Relaxed structures: TaWC2

Shear strain was applied to TaWC2 between [001] and [010]. The strain is the decrease of the right angle between them, in hundredths of a radian. Indices refer to the conventional cell of the ordered crystal (C2/m). On the cubic axes of the simpler crystal in which Ta and W aren't told apart, [001] is of the type <100> and [010] is of the type <110>. Only the atoms relaxed in the strained cells.

TaWC2 (C2/m), unstable to distortion according to a learned potential, relaxed in r2SCAN (VASP):
{"group": "C2/m", "cell": {"a": 10.374, "b": 3.119, "c": 8.84, "beta": 114.81}, "sites": [["C", "4i", 0.0003, 0, 0.7518], ["C", "4i", 0.1682, 0.5, 0.5858], ["C", "4i", 0.1691, 0.5, 0.0822], ["Ta", "2c", 0, 0, 0.5], ["Ta", "4i", 0.1658, 0.5, 0.3271], ["W", "2a", 0, 0, 0], ["W", "4i", 0.1546, 0.5, 0.8337]]}

TaWC2 (C2/m), unstable to distortion according to a learned potential, relaxed in PBEsol (VASP):
{"group": "C2/m", "cell": {"a": 10.298, "b": 3.104, "c": 8.801, "beta": 115.11}, "sites": [["C", "4i", 0.003, 0, 0.7531], ["C", "4i", 0.1667, 0.5, 0.0817], ["C", "4i", 0.168, 0.5, 0.5854], ["Ta", "2c", 0, 0, 0.5], ["Ta", "4i", 0.166, 0.5, 0.3305], ["W", "2a", 0, 0, 0], ["W", "4i", 0.1633, 0.5, 0.8343]]}

TaWC2 (C2/m), +1.5% shear strain between [001] and [010], relaxed in r2SCAN (VASP):
{"group": "P-1", "cell": {"a": 3.119, "b": 5.406, "c": 8.286, "alpha": 96.94, "beta": 100.15, "gamma": 106.41}, "sites": [["C", "2i", 0.08, 0.75, 0.4145], ["C", "2i", 0.2615, 0.2505, 0.2474], ["C", "2i", 0.4246, 0.7464, 0.0813], ["Ta", "1h", 0.5, 0.5, 0.5], ["Ta", "2i", 0.3459, 0.0041, 0.6712], ["W", "1a", 0, 0, 0], ["W", "2i", 0.1359, 0.515, 0.8348]]}

TaWC2 (C2/m), +1.5% shear strain between [001] and [010], relaxed in PBEsol (VASP):
{"group": "P-1", "cell": {"a": 3.105, "b": 5.368, "c": 8.223, "alpha": 96.61, "beta": 100.18, "gamma": 106.44}, "sites": [["C", "2i", 0.0815, 0.7505, 0.4145], ["C", "2i", 0.2581, 0.2527, 0.2469], ["C", "2i", 0.4228, 0.7476, 0.0813], ["Ta", "1h", 0.5, 0.5, 0.5], ["Ta", "2i", 0.3387, 0.001, 0.6697], ["W", "1a", 0, 0, 0], ["W", "2i", 0.1468, 0.5083, 0.8339]]}

TaWC2 (C2/m), +3% shear strain between [001] and [010], relaxed in r2SCAN (VASP):
{"group": "P-1", "cell": {"a": 3.12, "b": 5.397, "c": 8.268, "alpha": 97.23, "beta": 99.47, "gamma": 106.07}, "sites": [["C", "2i", 0.0805, 0.7499, 0.4147], ["C", "2i", 0.2636, 0.2507, 0.2473], ["C", "2i", 0.4263, 0.7464, 0.0807], ["Ta", "1h", 0.5, 0.5, 0.5], ["Ta", "2i", 0.3455, 0.0041, 0.671], ["W", "1a", 0, 0, 0], ["W", "2i", 0.1288, 0.5124, 0.8346]]}

TaWC2 (C2/m), +3% shear strain between [001] and [010], relaxed in PBEsol (VASP):
{"group": "P-1", "cell": {"a": 3.105, "b": 5.359, "c": 8.205, "alpha": 96.9, "beta": 99.5, "gamma": 106.11}, "sites": [["C", "2i", 0.0822, 0.7505, 0.4149], ["C", "2i", 0.2605, 0.2526, 0.2467], ["C", "2i", 0.4243, 0.7473, 0.0807], ["Ta", "1h", 0.5, 0.5, 0.5], ["Ta", "2i", 0.3381, 0.0015, 0.6696], ["W", "1a", 0, 0, 0], ["W", "2i", 0.1402, 0.5063, 0.8336]]}

TaWC2 (C2/m), +4.5% shear strain between [001] and [010], relaxed in r2SCAN (VASP):
{"group": "P-1", "cell": {"a": 3.12, "b": 5.388, "c": 8.25, "alpha": 97.52, "beta": 98.79, "gamma": 105.74}, "sites": [["C", "2i", 0.0812, 0.7499, 0.4148], ["C", "2i", 0.2651, 0.2506, 0.2474], ["C", "2i", 0.4268, 0.7461, 0.0803], ["Ta", "1h", 0.5, 0.5, 0.5], ["Ta", "2i", 0.3443, 0.0042, 0.671], ["W", "1a", 0, 0, 0], ["W", "2i", 0.1255, 0.5114, 0.8346]]}

TaWC2 (C2/m), +4.5% shear strain between [001] and [010], relaxed in PBEsol (VASP):
{"group": "P-1", "cell": {"a": 3.105, "b": 5.35, "c": 8.187, "alpha": 97.19, "beta": 98.82, "gamma": 105.77}, "sites": [["C", "2i", 0.0828, 0.7505, 0.4151], ["C", "2i", 0.2625, 0.2525, 0.2467], ["C", "2i", 0.4253, 0.7469, 0.0802], ["Ta", "1h", 0.5, 0.5, 0.5], ["Ta", "2i", 0.3373, 0.0018, 0.6697], ["W", "1a", 0, 0, 0], ["W", "2i", 0.1356, 0.5055, 0.8334]]}
